Relaxed structures: SnGe7

In SnGe7, every Sn atom was replaced by Si or Pb. Each began in the structure of SnGe7, and the atoms and the lattice relaxed within its symmetry.

SiGe7 (P3m1), relaxed in PBEsol:
{"group": "P3m1", "cell": {"a": 3.979, "c": 13.058}, "sites": [["Ge", "1a", 0, 0, 0.4058], ["Ge", "1a", 0, 0, 0.5932], ["Ge", "1a", 0, 0, 0.9101], ["Ge", "1b", "1/3", "2/3", 0.1524], ["Ge", "1b", "1/3", "2/3", 0.3421], ["Ge", "1c", "2/3", "1/3", 0.657], ["Ge", "1c", "2/3", "1/3", 0.8461], ["Si", "1a", 0, 0, 0.0933]]}
